Relaxed structures: Y2OBr2

In Y2OBr2, a fraction x of the Br atoms was replaced by I. Every composition used one cell of 10 atoms with 4 of these sites, and the atoms and the lattice relaxed.

Y2OBr2 (C2/m), relaxed in rev-vdW-DF2 (VASP):
{"group": "C2/m", "cell": {"a": 19.827, "b": 3.873, "c": 6.63, "beta": 96.34}, "sites": [["Br", "4i", 0.0778, 0.5, 0.1968], ["Br", "4i", 0.0842, 0, 0.6941], ["O", "4i", 0.2078, 0, 0.0748], ["Y", "4i", 0.1753, 0, 0.3825], ["Y", "4i", 0.1794, 0.5, 0.9048]]}

Y4O2IBr3 (Cm), relaxed in rev-vdW-DF2 (VASP):
{"group": "Cm", "cell": {"a": 20.323, "b": 3.906, "c": 6.679, "beta": 96.76}, "sites": [["Br", "2a", 0.0839, 0.5, 0.1946], ["Br", "2a", 0.4125, 0.5, 0.309], ["Br", "2a", 0.4185, 0, 0.8063], ["I", "2a", 0.0769, 0, 0.6885], ["O", "2a", 0.2103, 0, 0.0736], ["O", "2a", 0.293, 0.5, 0.9268], ["Y", "2a", 0.1783, 0, 0.3788], ["Y", "2a", 0.1828, 0.5, 0.9067], ["Y", "2a", 0.3201, 0, 0.0956], ["Y", "2a", 0.3237, 0.5, 0.6201]]}

Y2OIBr (C2/m), relaxed in rev-vdW-DF2 (VASP):
{"group": "C2/m", "cell": {"a": 20.606, "b": 3.944, "c": 6.713, "beta": 94.48}, "sites": [["Br", "4i", 0.087, 0.5, 0.2169], ["I", "4i", 0.0788, 0, 0.7103], ["O", "4i", 0.2092, 0, 0.0775], ["Y", "4i", 0.1788, 0, 0.3869], ["Y", "4i", 0.1828, 0.5, 0.9159]]}

Y4O2I3Br (Cm), relaxed in rev-vdW-DF2 (VASP):
{"group": "Cm", "cell": {"a": 21.014, "b": 3.953, "c": 6.796, "beta": 96.7}, "sites": [["Br", "2a", 0.4125, 0, 0.8038], ["I", "2a", 0.0775, 0.5, 0.191], ["I", "2a", 0.0846, 0, 0.6908], ["I", "2a", 0.4177, 0.5, 0.3122], ["O", "2a", 0.2115, 0, 0.0748], ["O", "2a", 0.2915, 0.5, 0.9267], ["Y", "2a", 0.1816, 0, 0.3776], ["Y", "2a", 0.185, 0.5, 0.9101], ["Y", "2a", 0.3173, 0, 0.0889], ["Y", "2a", 0.3208, 0.5, 0.624]]}

Y2OI2 (C2/m), relaxed in rev-vdW-DF2 (VASP):
{"group": "C2/m", "cell": {"a": 21.257, "b": 3.969, "c": 6.859, "beta": 96.06}, "sites": [["I", "4i", 0.0783, 0.5, 0.198], ["I", "4i", 0.0871, 0, 0.6951], ["O", "4i", 0.2107, 0, 0.0764], ["Y", "4i", 0.1818, 0, 0.378], ["Y", "4i", 0.1846, 0.5, 0.9154]]}
